Relaxed structures: Ba2ZrTiO6

Biaxial strain was applied to Ba2ZrTiO6 in the (010) plane. Positive strain is tensile. The atoms and the rest of the lattice relaxed, so that the only stress is the imposed one.

Ba2ZrTiO6 (Pmm2), -0.5% biaxial strain in the (010) plane, relaxed in PBE (VASP):
{"group": "Pmm2", "cell": {"a": 4.118, "b": 8.205, "c": 4.194}, "sites": [["Ba", "2h", 0.5, 0.2592, 0.415], ["O", "1a", 0, 0, 0.4301], ["O", "1b", 0, 0.5, 0.457], ["O", "1c", 0.5, 0, 0.9323], ["O", "1d", 0.5, 0.5, 0.9333], ["O", "2g", 0, 0.2612, 0.9402], ["Ti", "1b", 0, 0.5, 0.8918], ["Zr", "1a", 0, 0, 0.9251]]}

Ba2ZrTiO6 (Pmm2), +0.5% biaxial strain in the (010) plane, relaxed in PBE (VASP):
{"group": "Pmm2", "cell": {"a": 4.16, "b": 8.153, "c": 4.236}, "sites": [["Ba", "2h", 0.5, 0.259, 0.412], ["O", "1a", 0, 0, 0.4315], ["O", "1b", 0, 0.5, 0.4604], ["O", "1c", 0.5, 0, 0.9331], ["O", "1d", 0.5, 0.5, 0.9315], ["O", "2g", 0, 0.2612, 0.9435], ["Ti", "1b", 0, 0.5, 0.8887], ["Zr", "1a", 0, 0, 0.9238]]}

Ba2ZrTiO6 (Pmm2), +1% biaxial strain in the (010) plane, relaxed in PBE (VASP):
{"group": "Pmm2", "cell": {"a": 4.18, "b": 8.128, "c": 4.257}, "sites": [["Ba", "2h", 0.5, 0.2589, 0.4102], ["O", "1a", 0, 0, 0.4325], ["O", "1b", 0, 0.5, 0.4621], ["O", "1c", 0.5, 0, 0.9337], ["O", "1d", 0.5, 0.5, 0.9306], ["O", "2g", 0, 0.2613, 0.9454], ["Ti", "1b", 0, 0.5, 0.8872], ["Zr", "1a", 0, 0, 0.9228]]}

Ba2ZrTiO6 (Pmm2), +1% biaxial strain in the (010) plane, other dimensions held, relaxed in PBE (VASP):
{"group": "Pmm2", "cell": {"a": 4.18, "b": 8.179, "c": 4.257}, "sites": [["Ba", "2h", 0.5, 0.259, 0.4102], ["O", "1a", 0, 0, 0.4323], ["O", "1b", 0, 0.5, 0.4627], ["O", "1c", 0.5, 0, 0.9342], ["O", "1d", 0.5, 0.5, 0.9318], ["O", "2g", 0, 0.2612, 0.944], ["Ti", "1b", 0, 0.5, 0.8876], ["Zr", "1a", 0, 0, 0.923]]}
